Relaxed structures from a DFT study of P on Mg's site in MgF2 (P42/mnm)

They can include metastable forms and reference structures, such as a clean host or a free molecule. Learned potentials proposed many of the starting structures, and made any amorphous part.

A periodic cell (F52Mg25P, charge -3), relaxed in r2SCAN:
78
Lattice="9.2388 0 -3.0447 0 4.6194 -9.1341 4.6194 9.2388 0" pbc="T T T"
Mg 6.907 6.892 -10.726
F 10.2 8.318 -10.652
F 8.398 10.093 -10.67
Mg 11.601 11.501 -10.605
F 10.095 12.823 -10.565
F 8.457 5.971 -10.269
Mg 9.268 4.569 -9.339
F 5.992 6.014 -9.164
F 1.524 6.077 -9.164
Mg 4.607 4.589 -9.139
F 10.72 6.023 -9.076
F 3.296 7.832 -9.15
F 7.74 7.998 -9.071
Mg 4.648 9.25 -9.107
Mg 9.273 9.181 -9.147
F 10.67 10.573 -9.086
F 6.049 10.66 -9.121
F 7.96 12.346 -9.114
F 12.482 12.423 -8.99
Mg 6.974 6.898 -7.662
F 5.554 3.703 -7.633
F 3.765 5.511 -7.605
F 8.384 5.543 -7.624
Mg 2.287 6.846 -7.637
F 5.557 8.296 -7.594
F 10.182 8.3 -7.617
F 8.389 10.106 -7.621
F 12.976 10.093 -7.624
Mg 7.036 11.503 -7.595
Mg 11.586 11.502 -7.564
F 3.731 10.044 -7.541
F 1.429 3.759 -7.229
F 7.768 3.351 -6.151
Mg 9.28 4.595 -6.155
Mg 4.666 4.62 -6.111
F 6.049 6.042 -6.124
F 10.689 5.988 -6.1
F 3.268 7.781 -6.112
F 7.872 7.808 -6.125
Mg 9.25 9.209 -6.1
F 6.109 10.55 -6.094
F 10.57 10.672 -6.09
F 3.484 3.048 -6.001
Mg 4.668 9.177 -6.041
F 8.327 1.233 -4.947
F 10.181 8.286 -4.674
Mg 2.361 2.284 -4.582
Mg 6.91 2.367 -4.581
F 0.961 3.683 -4.578
F 10.183 3.69 -4.623
F 5.659 3.872 -4.638
F 3.752 5.482 -4.569
F 8.376 5.49 -4.613
Mg 2.355 6.89 -4.579
Mg 7.001 6.917 -4.563
Mg 11.645 6.913 -4.582
F 5.593 8.281 -4.577
F 8.323 10.028 -4.563
F 3.283 7.792 -3.166
F 1.452 1.413 -3.119
F 5.572 1.937 -3.131
F 7.823 3.251 -3.062
Mg 9.288 4.554 -3.085
F 6.125 5.949 -3.059
F 10.663 5.928 -3.058
F 8.105 7.703 -3.128
Mg 9.449 9.238 -3.055
F 3.241 3.219 -3.05
Mg 4.704 4.548 -3.047
P 12.914 8.266 -2.979
Mg 4.664 9.203 -2.881
F 11.609 9.53 -2.898
F 5.982 8.342 -1.881
F 3.774 0.856 -1.554
F 3.756 5.45 -1.566
Mg 2.318 2.231 -1.541
F 5.615 3.783 -1.452
Mg 7.068 6.902 -1.549

A periodic cell (F52Mg25P, charge -1), relaxed in r2SCAN:
78
Lattice="9.2388 0 -3.0447 0 4.6194 -9.1341 4.6194 9.2388 0" pbc="T T T"
F 11.95 13.219 -11.551
F 10.192 8.376 -10.652
F 8.435 10.185 -10.673
Mg 6.985 6.967 -10.634
Mg 11.473 11.57 -10.547
F 9.901 12.779 -10.538
F 8.451 5.861 -10.34
Mg 9.257 4.633 -9.165
F 1.531 6.124 -9.204
Mg 4.66 9.265 -9.168
F 6.077 10.634 -9.188
Mg 4.562 4.649 -9.107
F 6.008 6.017 -9.136
F 3.285 7.897 -9.14
F 7.76 7.991 -9.08
Mg 9.261 9.227 -9.126
F 10.683 10.586 -9.061
F 7.781 12.491 -9.086
F 12.386 12.506 -9.047
Mg 2.282 6.903 -7.664
F 13.003 10.19 -7.673
F 5.526 3.696 -7.601
F 8.364 5.542 -7.57
F 3.751 5.562 -7.58
Mg 6.95 6.924 -7.632
F 5.532 8.332 -7.64
F 10.152 8.293 -7.624
F 8.407 10.175 -7.601
F 3.752 10.26 -7.65
Mg 6.957 11.509 -7.587
Mg 11.568 11.563 -7.565
F 5.505 12.636 -7.246
F 3.218 7.878 -6.15
Mg 4.635 9.249 -6.153
F 3.3 3.187 -6.07
Mg 4.644 4.618 -6.096
Mg 9.302 4.627 -6.105
F 1.514 5.962 -6.086
F 6.067 5.995 -6.109
F 10.705 6.029 -6.127
F 7.874 7.839 -6.109
Mg 9.278 9.223 -6.085
F 10.695 10.621 -6.066
F 7.916 3.169 -6.038
F 6.162 10.483 -6.047
Mg 11.697 6.948 -4.673
F 5.556 8.285 -4.673
Mg 2.353 2.304 -4.585
F 5.589 3.701 -4.602
F 10.238 3.77 -4.592
F 3.784 5.533 -4.576
F 8.403 5.536 -4.587
Mg 2.346 6.913 -4.637
Mg 6.975 6.911 -4.599
F 10.244 8.332 -4.589
F 12.868 9.909 -4.608
Mg 6.969 2.301 -4.532
F 0.947 3.703 -4.544
F 8.401 10.132 -4.548
P 13.389 8.514 -3.413
F 3.267 7.869 -3.238
Mg 4.694 9.239 -3.188
F 1.402 1.446 -3.084
F 3.284 3.208 -3.081
F 7.893 3.252 -3.074
Mg 4.694 4.591 -3.078
Mg 9.335 4.642 -3.068
F 6.126 5.957 -3.077
F 10.77 6.1 -3.066
F 7.942 7.8 -3.135
F 6.027 1.46 -3.03
Mg 9.325 9.208 -3.031
F 5.73 8.309 -1.895
F 3.77 0.93 -1.566
F 3.751 5.465 -1.6
Mg 7.041 6.941 -1.557
Mg 2.365 2.324 -1.54
F 5.577 3.713 -1.542

A periodic cell (F128Mg63P, charge +3), relaxed in r2SCAN:
192
Lattice="-9.2388 -9.2388 0 9.2388 -9.2388 0 0 -9.2388 12.1788" pbc="T T T"
F 1.14 -17.337 0.002
F -1.383 -15.312 0
Mg 0.008 -13.85 0
F -3.223 -12.468 0
F 1.426 -12.496 0
F 6.079 -12.395 -0.001
F 3.252 -10.665 0
F -6.065 -10.624 -0.001
F -1.402 -10.65 0
Mg -4.598 -9.238 0
Mg 0 -9.239 0
Mg 4.599 -9.241 -0.001
F 6.065 -7.854 0
F -3.252 -7.814 0
F 1.403 -7.829 0
F -6.079 -6.084 0
F -1.425 -5.982 -0.001
F 3.223 -6.011 0
Mg -4.619 -4.62 0
Mg -0.008 -4.628 -0.001
Mg 4.62 -4.62 0
F 1.383 -3.167 -0.001
P 0 -0.001 -0.001
F -0.792 -17.688 1.176
F -8.446 -10.031 1.175
Mg -2.413 -16.067 1.517
F 0.905 -14.851 1.493
F -3.737 -14.738 1.52
F -5.498 -12.977 1.52
F -0.92 -12.998 1.521
F 3.726 -12.966 1.525
Mg -6.824 -11.651 1.516
Mg -2.305 -11.552 1.516
Mg 2.312 -11.553 1.518
F -3.747 -10.163 1.521
F 0.92 -10.158 1.503
F 5.602 -10.14 1.494
F -5.604 -8.34 1.492
F -0.919 -8.32 1.502
F 3.747 -8.315 1.52
Mg -2.311 -6.925 1.518
Mg 2.306 -6.925 1.516
F -3.728 -5.513 1.525
F 0.92 -5.482 1.518
F -0.905 -3.627 1.493
Mg 2.406 -16.08 1.633
Mg 6.83 -11.641 1.634
F -3.127 -17.131 2.997
F 1.353 -17.129 2.98
F -1.341 -15.365 2.997
Mg 0.006 -13.874 3.044
F -3.222 -12.466 3.026
F 1.419 -12.497 3.024
F -7.893 -12.358 2.995
F 3.255 -10.659 3.026
F -6.116 -10.585 2.997
F -1.399 -10.643 3.023
F 7.882 -10.591 2.979
Mg -4.626 -9.238 3.043
Mg 0.002 -9.237 3.001
Mg 4.625 -9.24 3.044
F -3.255 -7.82 3.024
F 1.402 -7.832 3.023
F -1.421 -5.98 3.025
F 3.226 -6.01 3.026
Mg -0.004 -4.606 3.042
F 3.225 -15.256 3.132
Mg -4.617 -13.858 3.065
Mg 4.617 -13.861 3.087
F 6.009 -12.465 3.133
Mg -0.001 -18.48 3.267
F -3.697 -14.777 4.545
F -0.918 -12.976 4.549
F -5.536 -12.938 4.545
Mg -2.307 -11.55 4.535
Mg 2.313 -11.555 4.55
F 0.92 -10.157 4.509
F -0.919 -8.319 4.509
Mg -2.315 -6.924 4.55
Mg 2.312 -6.924 4.535
F 0.92 -5.5 4.549
F 0.914 -19.4 4.647
F -0.921 -17.568 4.648
F 3.674 -17.587 4.556
Mg -2.315 -16.166 4.594
Mg 2.304 -16.179 4.632
F 0.896 -14.808 4.558
F 5.528 -14.772 4.586
F 3.705 -12.951 4.587
F 8.345 -12.909 4.556
Mg -6.923 -11.556 4.593
Mg 6.933 -11.543 4.632
F -3.732 -10.16 4.551
F 5.566 -10.132 4.556
F 3.734 -8.317 4.551
Mg 0.002 -9.236 5.978
F 1.4 -21.703 6.103
F -1.394 -19.874 6.123
F 3.223 -19.876 6.101
F -3.223 -17.079 6.103
F 1.39 -17.089 6.121
F -6.017 -15.256 6.057
F -1.396 -15.258 6.101
F 3.217 -15.261 6.122
Mg -4.616 -13.857 6.077
Mg 0 -13.859 6.089
Mg 4.616 -13.86 6.102
F -3.216 -12.457 6.056
F 1.397 -12.46 6.078
F 6.017 -12.461 6.122
F -1.389 -10.629 6.057
F 3.224 -10.639 6.075
Mg -4.619 -9.239 6.089
Mg 4.62 -9.239 6.089
F -3.222 -7.841 6.077
F 1.394 -7.844 6.055
F -1.4 -6.015 6.075
Mg 0 -4.62 6.089
Mg -0.001 -18.482 6.201
Mg -6.932 -16.174 7.546
Mg -2.303 -11.539 7.547
F 0.921 -10.149 7.53
F -0.913 -8.318 7.532
F -0.92 -22.217 7.629
Mg -2.311 -20.794 7.643
Mg 2.316 -20.794 7.629
F -3.733 -19.401 7.627
F -5.565 -17.586 7.622
F 3.733 -17.558 7.628
Mg -2.313 -16.163 7.629
Mg 2.308 -16.168 7.643
Mg 6.923 -16.162 7.585
F -8.345 -14.808 7.622
F -3.704 -14.767 7.592
F 5.536 -14.78 7.633
F 0.919 -14.742 7.629
F -5.527 -12.946 7.592
F -0.895 -12.91 7.62
F 3.697 -12.94 7.634
Mg 2.316 -11.552 7.585
F -3.673 -10.131 7.622
F 0.92 -19.399 7.67
F -0.92 -17.561 7.669
Mg 0.002 -9.238 8.912
F -6.009 -15.252 9.045
F -3.224 -12.461 9.046
Mg 0.005 -23.111 9.136
Mg -4.625 -18.478 9.134
Mg 4.626 -18.479 9.135
Mg -4.616 -13.857 9.091
Mg 4.617 -13.86 9.114
Mg -0.005 -13.844 9.134
F -3.225 -21.708 9.152
F 1.422 -21.738 9.153
F -1.401 -19.885 9.156
F 3.255 -19.898 9.154
Mg -0.001 -18.48 9.178
F -7.882 -17.126 9.199
F -3.254 -17.059 9.152
F 1.399 -17.075 9.156
F 6.116 -17.132 9.181
F 7.893 -15.359 9.183
F 3.223 -15.252 9.152
F -1.418 -15.22 9.154
F 1.342 -12.353 9.182
F -1.353 -10.588 9.198
F 3.127 -10.587 9.182
Mg -6.829 -16.077 10.544
Mg -2.405 -11.637 10.546
F 0.906 -24.091 10.686
F -0.92 -22.236 10.66
F 3.728 -22.205 10.654
Mg -2.306 -20.793 10.663
Mg 2.312 -20.793 10.66
F -3.747 -19.402 10.658
F 0.919 -19.398 10.676
F 5.604 -19.378 10.686
F -5.601 -17.578 10.684
F -0.919 -17.56 10.676
F 3.748 -17.554 10.657
Mg -2.312 -16.165 10.66
Mg 2.305 -16.165 10.662
Mg 6.825 -16.067 10.662
F -3.726 -14.751 10.654
F 0.92 -14.72 10.658
F 5.498 -14.741 10.658
F 3.738 -12.979 10.658
F -0.905 -12.867 10.685
Mg 2.414 -11.651 10.662
F 8.447 -17.686 11.003
F 0.793 -10.028 11.001
F -1.141 -10.381 12.176

A periodic cell (F128Mg63P, charge +1), relaxed in r2SCAN:
192
Lattice="-9.2388 -9.2388 0 9.2388 -9.2388 0 0 -9.2388 12.1788" pbc="T T T"
Mg -0.006 -4.594 -0.001
F -0.8 -17.667 1.23
Mg -2.393 -16.086 1.51
F 0.902 -14.77 1.509
F -3.742 -14.736 1.509
F -0.935 -12.971 1.518
F -5.542 -12.935 1.518
F 3.706 -12.95 1.517
Mg -6.917 -11.558 1.549
Mg -2.322 -11.543 1.514
Mg 2.303 -11.544 1.516
F -3.727 -10.141 1.51
F 0.907 -10.147 1.504
F 5.525 -10.14 1.51
F -5.582 -8.334 1.52
F -0.924 -8.317 1.504
F 3.727 -8.306 1.518
Mg -2.32 -6.915 1.513
Mg 2.302 -6.917 1.515
F -3.725 -5.515 1.518
F 0.904 -5.509 1.513
F -0.906 -3.654 1.522
Mg 2.324 -16.129 1.562
Mg 6.89 -11.559 1.555
F -8.265 -10.199 1.833
F -3.157 -17.11 2.998
F 1.341 -17.046 3.044
F -1.367 -15.327 2.999
Mg -0.005 -13.855 3.042
F -3.232 -12.454 3.033
F 1.397 -12.467 3.029
F -1.407 -10.637 3.028
F 3.225 -10.639 3.029
F 7.811 -10.581 3.04
Mg -4.623 -9.238 3.046
Mg -0.006 -9.233 3.01
Mg 4.614 -9.238 3.043
F -3.241 -7.825 3.029
F 1.396 -7.833 3.028
F -1.411 -5.997 3.03
F 3.218 -6.007 3.032
Mg 0.002 -4.613 3.047
F 3.213 -15.251 3.066
Mg 4.615 -13.852 3.051
Mg -4.642 -13.835 3.051
F -7.804 -12.498 3.082
F 6.014 -12.45 3.062
F -5.975 -10.673 3.082
Mg 0.054 -18.531 3.211
F -3.697 -14.779 4.534
Mg 2.31 -11.552 4.549
F 0.91 -10.15 4.518
F -0.918 -8.318 4.526
Mg -2.315 -6.921 4.55
Mg 2.31 -6.922 4.549
F -0.907 -17.576 4.604
F 3.683 -17.567 4.558
Mg -2.307 -16.174 4.574
Mg 2.297 -16.158 4.59
F 0.892 -14.771 4.562
F 5.529 -14.766 4.563
F -5.519 -12.958 4.584
F -0.932 -12.962 4.552
F 3.711 -12.95 4.566
F 8.334 -12.924 4.562
Mg -6.906 -11.568 4.598
Mg -2.319 -11.544 4.551
Mg 6.924 -11.539 4.586
F -3.702 -10.13 4.569
F 5.536 -10.135 4.561
F 3.724 -8.312 4.552
F 0.898 -5.536 4.569
F 0.933 -19.411 4.683
Mg -0.001 -9.235 6.01
F -1.4 -19.874 6.104
Mg 4.613 -18.466 6.085
F -3.222 -17.073 6.089
F 1.389 -17.075 6.103
F 6.019 -17.07 6.083
F -6.014 -15.26 6.075
F -1.408 -15.258 6.087
F 3.219 -15.258 6.096
Mg -4.607 -13.867 6.084
Mg -0.012 -13.852 6.087
Mg 4.63 -13.87 6.086
Mg 9.234 -13.854 6.086
F -7.832 -12.474 6.112
F -3.22 -12.455 6.077
F 1.401 -12.472 6.061
F 6.023 -12.464 6.093
F -6.005 -10.641 6.112
F -1.405 -10.626 6.068
F 3.232 -10.644 6.061
Mg 4.614 -9.235 6.086
F 1.396 -7.837 6.066
F -1.403 -6.018 6.081
Mg -0.003 -18.476 6.162
F 0.933 -10.17 7.488
F -0.927 -22.204 7.62
Mg -2.316 -20.79 7.619
Mg 2.313 -20.789 7.622
F -3.701 -19.376 7.602
F -5.551 -17.572 7.612
F -0.922 -17.56 7.645
F 3.72 -17.546 7.618
Mg -6.935 -16.161 7.581
Mg -2.318 -16.161 7.621
Mg 2.303 -16.158 7.619
Mg 6.936 -16.172 7.596
F -8.341 -14.777 7.61
F -3.71 -14.765 7.607
F 0.89 -14.774 7.603
F 5.542 -14.781 7.634
F 3.719 -12.96 7.587
F -5.526 -12.949 7.604
F -0.911 -12.921 7.613
Mg 2.329 -11.57 7.574
Mg -2.319 -11.531 7.585
F -3.707 -10.129 7.61
F -0.902 -8.331 7.567
F 0.911 -19.391 7.652
Mg 0.057 -9.29 8.96
Mg 0 -23.097 9.127
F -3.229 -21.698 9.138
F 1.4 -21.708 9.142
F -1.404 -19.88 9.142
F 3.226 -19.875 9.143
Mg -4.621 -18.481 9.125
Mg 4.611 -18.47 9.128
F -3.24 -17.066 9.141
F 1.396 -17.071 9.142
F -7.894 -17.045 9.126
F -6.024 -15.249 9.104
F -1.415 -15.235 9.141
F 3.214 -15.247 9.138
Mg -0.003 -13.851 9.126
Mg -4.621 -13.85 9.12
Mg 4.598 -13.839 9.118
F 1.433 -12.499 9.09
F -3.226 -12.447 9.107
F 3.266 -10.676 9.09
F -1.429 -10.574 9.128
Mg -0.007 -18.474 9.159
F 6.083 -17.108 9.171
F 7.874 -15.325 9.173
F 0.978 -10.202 10.331
Mg -6.911 -16.13 10.607
F 3.697 -12.938 10.649
Mg -2.348 -11.556 10.613
Mg 2.322 -11.559 10.62
F 0.904 -24.012 10.661
F -0.931 -22.21 10.65
F 3.707 -22.187 10.654
Mg -2.32 -20.784 10.655
Mg 2.304 -20.783 10.654
F -3.726 -19.382 10.66
F 0.907 -19.387 10.665
F 5.526 -19.377 10.659
F -5.58 -17.573 10.651
F -0.924 -17.555 10.665
F 3.726 -17.542 10.652
Mg -2.322 -16.155 10.658
Mg 2.298 -16.154 10.656
Mg 6.85 -16.089 10.661
F -3.726 -14.754 10.653
F 0.9 -14.746 10.663
F 5.498 -14.739 10.661
F -0.905 -12.893 10.652
F 8.434 -17.663 10.941
F 1.278 -26.261 12.176
F -1.404 -24.519 12.176
F 3.194 -24.516 12.174
Mg -0.003 -23.078 12.174
Mg 4.613 -23.091 12.175
F -3.234 -21.694 12.174
F 1.398 -21.7 12.174
F 6.032 -21.673 12.173
F -6.066 -19.855 12.176
F -1.404 -19.882 12.174
F 3.22 -19.877 12.174
F 7.766 -19.756 12.175
P -9.207 -18.498 12.175
Mg -4.639 -18.473 12.174
Mg -0.008 -18.471 12.174
Mg 4.594 -18.473 12.173
F -3.251 -17.06 12.175
F 1.397 -17.071 12.175
F 6.04 -17.075 12.176
F -1.417 -15.223 12.174
F 3.213 -15.244 12.175
Mg 4.579 -13.819 12.173
F 1.376 -12.406 12.174

A periodic cell (F128Mg63P, charge -1), relaxed in r2SCAN:
192
Lattice="-9.2388 -9.2388 0 9.2388 -9.2388 0 0 -9.2388 12.1788" pbc="T T T"
F -6.003 -10.657 0.016
Mg -4.632 -9.238 0.007
P 9.221 -9.242 0.004
F -3.229 -7.829 0
F -1.412 -6.009 0.001
Mg -0.003 -4.609 0.009
F -3.23 -3.236 -0.001
F 1.417 -3.24 0.016
F -1.469 -1.477 0.007
Mg -2.301 -16.175 1.499
Mg 2.322 -16.175 1.543
F -3.702 -14.779 1.522
F 0.919 -14.766 1.517
F -5.489 -12.988 1.506
F 3.713 -12.953 1.524
F -0.897 -12.949 1.512
Mg -2.3 -11.556 1.514
Mg 2.318 -11.554 1.513
F 0.916 -10.156 1.506
F 5.528 -10.159 1.517
F -3.666 -10.13 1.504
F -5.523 -8.345 1.55
F -0.91 -8.328 1.51
F 3.716 -8.337 1.513
Mg -2.312 -6.928 1.526
Mg 2.319 -6.937 1.515
F 0.891 -5.575 1.505
F -3.711 -5.533 1.522
Mg -6.868 -11.612 1.56
Mg 6.929 -11.571 1.552
F -0.896 -3.72 1.553
F -0.919 -17.563 1.677
F -8.065 -10.429 2.299
F -3.226 -17.074 3.042
F -1.404 -15.25 3.041
Mg 0.006 -13.867 3.036
Mg 4.621 -13.867 3.043
F -3.202 -12.469 3.038
F 1.408 -12.466 3.034
F -1.384 -10.649 3.031
F 3.228 -10.645 3.034
Mg 0.003 -9.241 3.019
Mg 4.631 -9.244 3.037
F 1.413 -7.856 3.03
F -3.217 -7.835 3.047
F -1.406 -6.022 3.047
F 3.229 -6.036 3.04
Mg 0.022 -18.503 3.132
F 1.387 -17.039 3.075
F 3.227 -15.258 3.056
Mg -4.615 -13.863 3.056
F -7.672 -12.714 3.105
F 6.015 -12.474 3.062
F -5.772 -10.8 3.103
F 7.793 -10.628 3.08
Mg -4.587 -9.264 3.054
Mg 0.026 -4.655 3.055
Mg -6.929 -11.549 4.53
F 0.923 -10.163 4.52
F -0.905 -8.333 4.527
F -0.914 -17.561 4.615
F 3.698 -17.591 4.557
Mg -2.304 -16.172 4.56
Mg 2.307 -16.176 4.578
F -3.697 -14.779 4.572
F 0.914 -14.761 4.568
F 5.524 -14.771 4.558
F -5.497 -12.975 4.599
F -0.905 -12.957 4.557
F 3.709 -12.95 4.558
F 8.354 -12.937 4.558
Mg -2.302 -11.558 4.558
Mg 2.318 -11.556 4.557
Mg 6.935 -11.55 4.582
F 5.519 -10.158 4.569
F -3.639 -10.114 4.593
F 3.722 -8.332 4.557
Mg -2.309 -6.931 4.583
Mg 2.32 -6.938 4.557
F 0.874 -5.603 4.593
F 0.916 -19.392 4.754
Mg 0.02 -9.26 6.026
F -1.434 -19.847 6.109
Mg -0.019 -18.459 6.148
F -3.217 -17.079 6.092
F 5.99 -17.053 6.089
F 1.373 -17.047 6.109
F -6.014 -15.262 6.082
F -1.4 -15.257 6.093
F 3.211 -15.255 6.086
F 7.814 -15.226 6.088
Mg -4.613 -13.861 6.094
Mg 0.001 -13.858 6.086
Mg 4.615 -13.859 6.078
F -7.808 -12.493 6.085
F -3.21 -12.463 6.085
F 1.402 -12.461 6.078
F 6.018 -12.458 6.09
F -5.988 -10.664 6.084
F -1.37 -10.673 6.063
F 3.221 -10.639 6.079
Mg -4.618 -9.239 6.086
Mg 4.622 -9.241 6.085
F 1.435 -7.87 6.064
Mg 0.002 -4.62 6.087
F -0.917 -8.331 7.422
F -0.868 -22.113 7.576
Mg -2.317 -20.781 7.615
Mg 2.311 -20.787 7.589
F -3.718 -19.387 7.615
F 0.907 -19.385 7.646
F -5.512 -17.56 7.6
F 3.647 -17.6 7.583
Mg -6.929 -16.168 7.591
Mg -2.316 -16.161 7.615
Mg 2.304 -16.16 7.614
Mg 6.935 -16.167 7.642
F -8.353 -14.783 7.614
F -3.708 -14.77 7.614
F 0.905 -14.762 7.614
F 5.493 -14.751 7.574
F -0.912 -12.955 7.606
F -5.523 -12.949 7.614
F 3.702 -12.94 7.599
Mg -2.306 -11.54 7.595
Mg 2.308 -11.547 7.612
F 0.916 -10.16 7.556
F -3.699 -10.129 7.614
F -0.921 -17.554 7.653
Mg -0.012 -9.218 9.044
Mg -0.024 -23.063 9.117
F -3.225 -21.684 9.132
F 1.409 -21.696 9.125
F -1.409 -19.864 9.142
F 3.22 -19.883 9.125
Mg -4.629 -18.474 9.136
Mg 4.591 -18.456 9.119
F -7.776 -17.099 9.087
F -3.226 -17.073 9.138
F 1.387 -17.069 9.141
F 5.8 -16.935 9.078
F -1.407 -15.251 9.138
F 3.205 -15.25 9.134
F -6.016 -15.244 9.115
F 7.662 -14.988 9.062
Mg -4.622 -13.853 9.129
Mg -0.002 -13.851 9.136
Mg 4.618 -13.856 9.116
F -3.225 -12.462 9.116
F 1.411 -12.475 9.128
F -1.395 -10.668 9.101
F 3.232 -10.647 9.128
Mg -0.001 -18.477 9.154
F 8.127 -17.241 9.879
F 0.919 -10.169 10.487
F 0.897 -23.999 10.619
Mg 2.314 -20.789 10.646
F 5.524 -19.377 10.626
Mg -6.935 -16.157 10.623
Mg 6.88 -16.105 10.613
F -3.712 -14.766 10.648
Mg -2.322 -11.547 10.629
F 3.712 -22.186 10.651
F -0.887 -22.141 10.67
Mg -2.317 -20.781 10.657
F -3.712 -19.38 10.659
F 0.912 -19.39 10.662
F -5.527 -17.562 10.658
F -0.914 -17.562 10.666
F 3.67 -17.586 10.668
Mg -2.316 -16.163 10.659
Mg 2.303 -16.162 10.658
F 0.9 -14.769 10.661
F 5.491 -14.735 10.666
F -0.914 -12.949 10.656
F 3.705 -12.94 10.651
Mg 2.302 -11.542 10.672
F 1.456 -26.242 12.173
F -1.414 -24.477 12.161
Mg 0.007 -23.109 12.164
F -3.214 -21.696 12.176
F 1.415 -21.708 12.171
F -1.395 -19.872 12.175
F 3.231 -19.888 12.172
Mg 0.001 -18.478 12.176
Mg 4.634 -18.48 12.165
F 1.397 -17.084 12.176
F 6.009 -17.063 12.155
F 3.216 -15.261 12.175
F -6.009 -15.249 12.174
Mg -4.62 -13.862 12.176
Mg 4.62 -13.86 12.175
